Relaxed structures: BiGaSnTe

One point defect at a time was put into BiGaSnTe: Bi-on-Ga antisite; Bi vacancy; Ga-on-Bi antisite. The perfect cell has 28 atoms. Its lattice was held, and the atoms relaxed.

A neutral Bi-on-Ga antisite in BiGaSnTe (R3m), 28-atom cell, relaxed in r2SCAN+D3(BJ):
{"group": "R3", "cell": {"a": 11.367, "c": 25.56}, "sites": [["Bi", "3a", 0, 0, 0.0239], ["Bi", "3a", 0, 0, 0.1715], ["Bi", "9b", 0.0443, 0.8159, 0.8437], ["Bi", "9b", 0.1454, 0.4312, 0.1712], ["Ga", "9b", 0.0418, 0.8112, 0.6642], ["Ga", "9b", 0.1385, 0.4382, 0.9963], ["Sn", "3a", 0, 0, 0.9076], ["Sn", "9b", 0.0472, 0.8107, 0.5627], ["Sn", "9b", 0.1402, 0.4284, 0.8944], ["Te", "3a", 0, 0, 0.7106], ["Te", "9b", 0.0353, 0.8027, 0.3754], ["Te", "9b", 0.104, 0.3789, 0.7167]]}

A neutral Bi-on-Ga antisite in BiGaSnTe (R3m), 28-atom cell, relaxed in rVV10:
{"group": "R3", "cell": {"a": 11.656, "c": 25.344}, "sites": [["Bi", "3a", 0, 0, 0.8298], ["Bi", "3a", 0, 0, 0.973], ["Bi", "9b", 0.0481, 0.2355, 0.4984], ["Bi", "9b", 0.1496, 0.71, 0.8266], ["Ga", "9b", 0.0348, 0.229, 0.669], ["Ga", "9b", 0.1442, 0.7087, 0.001], ["Sn", "3a", 0, 0, 0.0934], ["Sn", "9b", 0.0469, 0.2408, 0.7743], ["Sn", "9b", 0.1435, 0.7145, 0.1059], ["Te", "3a", 0, 0, 0.2865], ["Te", "9b", 0.0475, 0.4387, 0.6132], ["Te", "9b", 0.137, 0.7032, 0.2882]]}

A neutral Bi vacancy in BiGaSnTe (R3m), 28-atom cell, relaxed in r2SCAN+D3(BJ):
{"group": "R3", "cell": {"a": 11.367, "c": 25.56}, "sites": [["Bi", "9b", 0.0677, 0.8129, 0.8428], ["Bi", "9b", 0.1437, 0.4145, 0.176], ["Ga", "3a", 0, 0, 0.9982], ["Ga", "9b", 0.0487, 0.8081, 0.6665], ["Ga", "9b", 0.1492, 0.4369, 0.9994], ["Sn", "3a", 0, 0, 0.8959], ["Sn", "9b", 0.0601, 0.8133, 0.5637], ["Sn", "9b", 0.1791, 0.0311, 0.2305], ["Te", "3a", 0, 0, 0.7104], ["Te", "9b", 0.0475, 0.8061, 0.3819], ["Te", "9b", 0.1388, 0.4303, 0.7096]]}

A neutral Bi vacancy in BiGaSnTe (R3m), 28-atom cell, relaxed in rVV10:
{"group": "R3", "cell": {"a": 11.656, "c": 25.344}, "sites": [["Bi", "9b", 0.0625, 0.2517, 0.4944], ["Bi", "9b", 0.1473, 0.7334, 0.8268], ["Ga", "3a", 0, 0, 0.9986], ["Ga", "9b", 0.0461, 0.2311, 0.6665], ["Ga", "9b", 0.1411, 0.7146, 0.9983], ["Sn", "3a", 0, 0, 0.1047], ["Sn", "9b", 0.031, 0.1788, 0.7726], ["Sn", "9b", 0.1472, 0.7269, 0.1051], ["Te", "3a", 0, 0, 0.2856], ["Te", "9b", 0.0429, 0.2374, 0.9532], ["Te", "9b", 0.1395, 0.7139, 0.2815]]}

A neutral Ga-on-Bi antisite in BiGaSnTe (R3m), 28-atom cell, relaxed in r2SCAN+D3(BJ):
{"group": "R3", "cell": {"a": 11.367, "c": 25.56}, "sites": [["Bi", "9b", 0.0439, 0.8079, 0.8389], ["Bi", "9b", 0.1458, 0.431, 0.173], ["Ga", "3a", 0, 0, 0.2144], ["Ga", "3a", 0, 0, 0.9984], ["Ga", "9b", 0.0481, 0.8086, 0.6658], ["Ga", "9b", 0.1397, 0.4238, 0.9977], ["Sn", "3a", 0, 0, 0.8961], ["Sn", "9b", 0.0486, 0.8101, 0.5638], ["Sn", "9b", 0.1392, 0.423, 0.8949], ["Te", "3a", 0, 0, 0.7101], ["Te", "9b", 0.0479, 0.8106, 0.3765], ["Te", "9b", 0.1453, 0.4304, 0.7121]]}

A neutral Ga-on-Bi antisite in BiGaSnTe (R3m), 28-atom cell, relaxed in rVV10:
{"group": "R3", "cell": {"a": 11.656, "c": 25.344}, "sites": [["Bi", "9b", 0.0483, 0.2355, 0.497], ["Bi", "9b", 0.1416, 0.7103, 0.8311], ["Ga", "3a", 0, 0, 0.7904], ["Ga", "3a", 0, 0, 0.999], ["Ga", "9b", 0.0492, 0.2424, 0.6674], ["Ga", "9b", 0.1415, 0.7148, 0.9989], ["Sn", "3a", 0, 0, 0.1051], ["Sn", "9b", 0.0495, 0.2432, 0.774], ["Sn", "9b", 0.1433, 0.7155, 0.1046], ["Te", "3a", 0, 0, 0.2867], ["Te", "9b", 0.0482, 0.2363, 0.9509], ["Te", "9b", 0.144, 0.7146, 0.2866]]}
